Tetragonal Sr2IrCoO6 from first principles

Sr2IrCoO6 was derived from Sr2IrNiO6 (I4/m) by replacing Ni by Co.

Structure relaxed by PBE in the program GPAW. Also run on that structure: revTPSS (VASP) and LDA (Quantum ESPRESSO). Relaxed separately: the machine-learned potential PET-OMat-S.

Computing times, on virtual CPUs of a shared server
Method | k-points | One run
PBE (GPAW) | 8×8×8 | 5.1 min on 8 CPUs
LDA (Quantum ESPRESSO) | 8×8×8 | not given
revTPSS (VASP) | 8×8×8 | not given
PET-OMat-S | n/a | under 1 s on 1 CPU
One run is the wall time to compute the 10-atom cell from scratch, at fixed geometry with those k-points, plus any analysis of its bands, orbitals and charges, which differs between methods.

The density of states is a broadened average over interpolated bands, and can be 20% or more from the value at the Fermi level itself. PBE often misses the gap of magnetic compounds like this one. The spins were started parallel, and another order may lie lower.

The crystal is tetragonal (I4/m). Its primitive cell in extended XYZ format, in Å:
10
Lattice="-2.7803 2.7803 4.0015 2.7803 -2.7803 4.0015 2.7803 2.7803 -4.0015" pbc="T T T"
O 0 0 2.034
O 0 0 5.969
O 1.596 1.215 0
O 1.184 1.565 4.002
O 1.565 -1.184 4.002
O 1.215 3.964 0
Co 0 0 0
Sr 2.78 0 2.001
Sr 0 2.78 2.001
Ir 0 0 4.002

Formation energy (eV/atom): PBE gives −1.670
Spin moment per atom (μB): PBE gives 0.60, revTPSS gives 0.60, LDA gives 0.58
Volume per atom (Å³): PBE gives 12.37, PET-OMat-S gives 12.63
Density of states at E_F (states/eV per atom): PBE gives 0.46, revTPSS gives 0.39, LDA gives 0.55

It has no band gap in PBE, and the states at the Fermi level are mainly Co d, O p and Ir d.

At 0 K, PET-OMat-S finds it unstable against strain.